Crystal record: Tm2Co3PtSi4 (P-4m2)

The starting structure is that of Eu2Pd3AuSi4 (P-4m2), with Eu replaced by Tm, Pd replaced by Co, and Au replaced by Pt.

VASP relaxed the atoms and the lattice in PBE, with PBE PAW potentials (Si, Co, Tm_3, Pt), a 520 eV cutoff, Gaussian smearing of 0.1 eV and 7×7×3 k-points along the computed cell's own vectors. The spins are collinear and spin–orbit coupling is left out, so no moment has an orbital part. An atom's moment is the part within a sphere round it, so the atoms' moments needn't add up to the cell's.

Computing times, on virtual CPUs of a shared server
Method | k-points | Work | Runs | Total CPU time
PBE (VASP) | 7×7×3 | 1 cell of 10 atoms, relaxed | 8 | 3.1 h
A total includes any relaxation, mostly from another method's geometry, and further runs for band edges, spin states, other properties or references, whose cells and meshes can differ.

The 4f electrons of Tm are frozen in the core, as in Tm³⁺, so no computed moment includes theirs. By Hund's rules the free ion has 7 μB, from spin and orbit together, and a crystal's field can lower that. The PBE formation energy is against the pure elements, each relaxed by the same method, and has no fitted corrections. In a test on known compounds, such values lay typically 0.05 eV per atom from measured enthalpies, and over 0.18 in one case of ten. It doesn't show whether the crystal is stable against other compounds.

The crystal is tetragonal (P-4m2). Its 10-atom cell in extended XYZ format, in Å:
10
Lattice="3.8964 0 0 0 3.8964 0 0 0 9.8616" pbc="T T T"
Si 0 1.948 8.51
Si 1.948 0 3.751
Si 1.948 0 1.352
Si 0 1.948 6.11
Co 0 0 4.931
Co 0 0 0
Co 1.948 1.948 4.931
Tm 1.948 0 7.291
Tm 0 1.948 2.571
Pt 1.948 1.948 0

Spin moments in μB, without the 4f electrons of Tm, in the same order of atoms:
PBE: 0.00 0.00 0.00 0.00 0.00 0.00 0.00 0.00 0.00 0.00

Net spin moment of the 10-atom cell, without the 4f electrons of Tm: PBE gives 0.00 μB
Formation energy: PBE gives −0.867 eV/atom
Volume: PBE gives 14.97 Å³ per atom

In PBE the state given has no atom with a moment of 0.1 μB or more, and no gap or one of under 0.1 eV. Its spins started with sizes of 2.5 μB on Co. The crystal was first relaxed from a start with parallel spins, and two other patterns of signs were then tried at that geometry. Both ended with much the same moments as the first. An order that wasn't tried may lie lower. The relaxation kept the symmetry of the atoms and their starting spins. Any distortions of under 0.02 Å were then averaged out.